Relaxed structures: MgCd2Se3

Films of MgCd2Se3 with (010) faces were cut to different thicknesses. Each has the bulk's composition, and bare surfaces. Indices refer to the conventional cell of the ordered crystal (Imm2). On the cubic axes of the simpler crystal in which Mg and Cd aren't told apart, (010) is of the type {110}. The in-plane lattice was held at the bulk's, and all atoms relaxed.

MgCd2Se3 (Imm2), relaxed in HSE06 (VASP):
{"group": "Imm2", "cell": {"a": 4.305, "b": 12.891, "c": 6.067}, "sites": [["Cd", "4d", 0, 0.3346, 0.9973], ["Mg", "2a", 0, 0, 0.9998], ["Se", "2b", 0, 0.5, 0.7344], ["Se", "4d", 0, 0.1627, 0.7545]]}

The (010) surface of MgCd2Se3 (Imm2), 6.4 Å film, relaxed in HSE06 (VASP):
6
Lattice="4.3052 0 0 0 6.0666 0 0 0 17.2435" pbc="T T F"
Se 2.153 4.545 6.384
Cd 0 5.864 6.896
Se 0 1.788 8.622
Mg 2.153 3.251 8.622
Cd 0 5.864 10.347
Se 2.153 4.545 10.859

The (010) surface of MgCd2Se3 (Imm2), 6.4 Å film, relaxed in PBEsol (Quantum ESPRESSO):
6
Lattice="4.2805 0 0 0 6.0211 0 0 0 17.2435" pbc="T T F"
Se 2.14 4.513 6.368
Cd 0 5.801 6.946
Se 0 1.784 8.622
Mg 2.14 3.249 8.622
Cd 0 5.801 10.297
Se 2.14 4.513 10.875

The (010) surface of MgCd2Se3 (Imm2), 6.4 Å film, relaxed in r2SCAN (VASP):
6
Lattice="4.2979 0 0 0 6.0603 0 0 0 17.2435" pbc="T T F"
Se 2.149 4.537 6.382
Cd 0 5.852 6.918
Se 0 1.8 8.622
Mg 2.149 3.251 8.622
Cd 0 5.852 10.326
Se 2.149 4.537 10.861

The (010) surface of MgCd2Se3 (Imm2), 12.8 Å film, relaxed in HSE06 (VASP):
12
Lattice="4.3052 0 0 0 6.0666 0 0 0 23.6453" pbc="T T F"
Se 2.153 4.495 6.333
Cd 0 5.756 6.983
Mg 2.153 3.125 8.484
Se 0 1.703 8.647
Se 2.153 4.605 10.637
Cd 0 0.107 10.806
Cd 2.153 3.141 12.839
Se 0 1.571 13.008
Se 2.153 4.736 14.998
Mg 0 0.092 15.162
Cd 2.153 2.723 16.663
Se 0 1.461 17.312

The (010) surface of MgCd2Se3 (Imm2), 12.8 Å film, relaxed in PBEsol (Quantum ESPRESSO):
12
Lattice="4.2805 0 0 0 6.0211 0 0 0 23.6453" pbc="T T F"
Se 2.14 4.468 6.342
Cd 0 5.687 7.066
Mg 2.14 3.107 8.497
Se 0 1.686 8.688
Se 2.14 4.584 10.646
Cd 0 0.109 10.829
Cd 2.14 3.119 12.817
Se 0 1.574 12.999
Se 2.14 4.697 14.957
Mg 0 0.096 15.148
Cd 2.14 2.677 16.579
Se 0 1.458 17.303

The (010) surface of MgCd2Se3 (Imm2), 12.8 Å film, relaxed in r2SCAN (VASP):
12
Lattice="4.2979 0 0 0 6.0603 0 0 0 23.6453" pbc="T T F"
Se 2.149 4.486 6.334
Cd 0 5.739 7.014
Mg 2.149 3.121 8.484
Se 0 1.708 8.659
Se 2.149 4.603 10.629
Cd 0 0.113 10.816
Cd 2.149 3.143 12.829
Se 0 1.573 13.016
Se 2.149 4.738 14.986
Mg 0 0.091 15.162
Cd 2.149 2.709 16.632
Se 0 1.456 17.312

The (010) surface of MgCd2Se3 (Imm2), 19.2 Å film, relaxed in HSE06 (VASP):
18
Lattice="4.3052 0 0 0 6.0666 0 0 0 30.0471" pbc="T T F"
Se 2.153 4.456 6.315
Cd 0 5.722 6.95
Mg 2.153 3.099 8.475
Se 0 1.674 8.607
Se 2.153 4.569 10.635
Cd 0 0.073 10.752
Se 0 1.559 12.94
Cd 2.153 3.122 12.869
Mg 0 0.057 15.024
Se 2.153 4.699 15.024
Se 0 1.559 17.107
Cd 2.153 3.122 17.179
Cd 0 0.073 19.295
Se 2.153 4.569 19.412
Se 0 1.674 21.44
Mg 2.153 3.099 21.572
Cd 0 5.722 23.097
Se 2.153 4.456 23.732

The (010) surface of MgCd2Se3 (Imm2), 19.2 Å film, relaxed in PBEsol (Quantum ESPRESSO):
18
Lattice="4.2805 0 0 0 6.0211 0 0 0 30.0471" pbc="T T F"
Se 2.14 4.43 6.347
Cd 0 5.657 7.05
Mg 2.14 3.084 8.514
Se 0 1.659 8.666
Se 2.14 4.545 10.674
Cd 0 0.072 10.791
Se 0 1.559 12.948
Cd 2.14 3.099 12.878
Mg 0 0.051 15.024
Se 2.14 4.646 15.024
Se 0 1.559 17.099
Cd 2.14 3.099 17.169
Cd 0 0.072 19.256
Se 2.14 4.545 19.373
Se 0 1.659 21.381
Mg 2.14 3.084 21.533
Cd 0 5.657 22.997
Se 2.14 4.43 23.7

The (010) surface of MgCd2Se3 (Imm2), 19.2 Å film, relaxed in r2SCAN (VASP):
18
Lattice="4.2979 0 0 0 6.0603 0 0 0 30.0471" pbc="T T F"
Se 2.149 4.448 6.318
Cd 0 5.707 6.981
Mg 2.149 3.095 8.477
Se 0 1.679 8.62
Se 2.149 4.563 10.633
Cd 0 0.075 10.76
Se 0 1.558 12.946
Cd 2.149 3.123 12.867
Mg 0 0.054 15.024
Se 2.149 4.696 15.024
Se 0 1.558 17.101
Cd 2.149 3.123 17.18
Cd 0 0.075 19.287
Se 2.149 4.563 19.414
Se 0 1.679 21.427
Mg 2.149 3.095 21.57
Cd 0 5.707 23.066
Se 2.149 4.448 23.729
